Crystal record: NaNi2AlSe4 (I-42m)

NaNi2AlSe4 was built from NaMg2AlSe4 (I-42m) by replacing Mg by Ni.

How was it computed?
VASP relaxed the cell in PBEsol, with PBE PAW potentials (Na_pv, Al, Ni, Se), a 450 eV cutoff, Gaussian smearing of 0.1 eV. A copy was also relaxed with the machine-learned potential PET-OMat-S.

Computing times, on virtual CPUs of a shared Intel Xeon server
Method | k-points | One run
PBEsol (VASP) | 8×8×8 | 1.9 min on 1 CPU
PET-OMat-S | n/a | under 1 s on 1 CPU
One run is the wall time to compute the 8-atom cell from scratch, at fixed geometry with those k-points, plus any analysis of its bands, orbitals and charges, which differs between methods.

The cell's proportions changed by 22% as it relaxed. The properties listed below are for a state with no moment on Ni. The density of states is a broadened average over interpolated bands, and can be 20% or more from the value at the Fermi level itself.

Where are the atoms?
data_NaNi2AlSe4
_symmetry_space_group_name_H-M 'I-42m'
_symmetry_Int_Tables_number 121
_cell_length_a 6.212
_cell_length_b 6.212
_cell_length_c 8.499
_cell_angle_alpha 90
_cell_angle_beta 90
_cell_angle_gamma 90
loop_
_atom_site_label
_atom_site_fract_x
_atom_site_fract_y
_atom_site_fract_z
Na1 0 0 0
Ni1 0 0.5 0.25
Al1 0 0 0.5
Se1 0.2763 0.2763 0.1616

What does the calculation predict?
Formation energy (eV/atom): PBEsol gives −0.480, PET-OMat-S gives −0.497
Volume per atom (Å³): PBEsol gives 20.50, PET-OMat-S gives 21.60
Bulk modulus (GPa): PBEsol gives 55, PET-OMat-S gives 50
Density of states at E_F (states/eV per atom): PBEsol gives 0.37
Shear modulus (GPa): PBEsol gives 15, PET-OMat-S gives 16
Debye temperature from elasticity (K): PBEsol gives 214, PET-OMat-S gives 222
Highest phonon at Γ (cm⁻¹): PBEsol gives 346, PET-OMat-S gives 331

It has no band gap in PBEsol, and the states at the Fermi level are mainly Ni d and Se p.

What is known of its stability?
At 0 K, PBEsol finds no imaginary vibration at the zone centre.